Crystal record: Hf2ZrCuN (P4/mmm)

This crystal was built from Hf2ZrAgN (P4/mmm) by replacing Ag by Cu.

How was it computed?
We optimised the atoms and lattice with plane-wave r2SCAN in our DFT code, keeping the symmetry. For comparison we relaxed it with the hybrid HSE06 (our DFT code).

Computing times, on virtual CPUs of a shared AMD EPYC server
Method | k-points | One run
r2SCAN (our DFT code) | 8×8×8 | 60 s on 1 CPU
r2SCAN-L (VASP) | 8×8×8 | not given
r2SCAN+SOC (our DFT code) | 8×8×8 | 99 s on 1 CPU
HISS (our DFT code) | 7×7×7 | 58 s on 4 CPUs
HSE06 (our DFT code) | 7×7×7 | 59 s on 4 CPUs
One run is the wall time to compute the 5-atom cell from scratch, at fixed geometry with those k-points, plus any analysis of its bands, orbitals and charges, which differs between methods.

A machine-learned potential finds that this structure, once disturbed, distorts and gains at least 104 meV per atom. The plasma energy is the unscreened one, from the bands' slopes on the Fermi surface, which was sampled on a fine grid of its own, and not on the k-mesh. It is not the plasmon's energy, which is shifted by transitions between bands. Among metals that have been measured, Drude fits to optical data mostly come within 10% of such values for simple and noble metals. They are up to about 40% lower for transition metals and their compounds, and lower still for strongly correlated ones. The mean over directions is a root mean square. Spin-orbit coupling can matter with Hf: in tests on metals with 5d elements, it lowered the plasma energy by 5% typically and 17% at most. The product ρλ of resistivity and mean free path follows from the Fermi surface alone, which was sampled on a fine grid of its own, and not on the k-mesh. It assumes one mean free path λ for all electrons, and gives neither ρ nor λ by itself. The smaller it is, the less resistivity a thin film's or wire's surfaces add. As a guide to real films it is rough: among metals that have been measured, fits to resistivity against thickness match it for some, and are larger for most, at times tenfold. The mean over directions is a harmonic one. Spin-orbit coupling can matter with Hf: in tests on W and Pt, it raised ρλ by 10 to 25%. HSE06 tends to make a metal's bands too wide and its moments too large, so a GGA is often nearer to measurement.

Where are the atoms?
The crystal is tetragonal (P4/mmm). Its primitive cell in JSON:
{"lattice_angstrom": [[4.3487, 0.0, 0.0], [0.0, 4.3487, 0.0], [0.0, 0.0, 4.4097]], "species": ["N", "Zr", "Cu", "Hf", "Hf"], "fractional": [[0.0, 0.0, 0.5], [0.0, 0.0, 0.0], [0.5, 0.5, 0.0], [0.0, 0.5, 0.5], [0.5, 0.0, 0.5]]}

What does the calculation predict?
Property | Method and value
Formation energy (eV/atom) | r2SCAN gives −0.759, HSE06 gives −0.720
Volume per atom (Å³) | r2SCAN gives 16.68, HSE06 gives 16.75
Drude plasma energy (mean over directions), in eV | r2SCAN gives 4.13
Resistivity times mean free path, ρλ (mean over directions), in 10⁻¹⁶ Ω m² | r2SCAN gives 15.2

It has no band gap in r2SCAN, and the states at the Fermi level are mainly Hf d and Zr d. It has none in HISS or HSE06 either.

What is known of its stability?
At 0 K, PBEsol in our DFT code finds no imaginary vibration at the zone centre, though the machine-learned potential PET-OMat-S finds it unstable, with imaginary vibration in a supercell of 40 atoms (down to 57i cm⁻¹).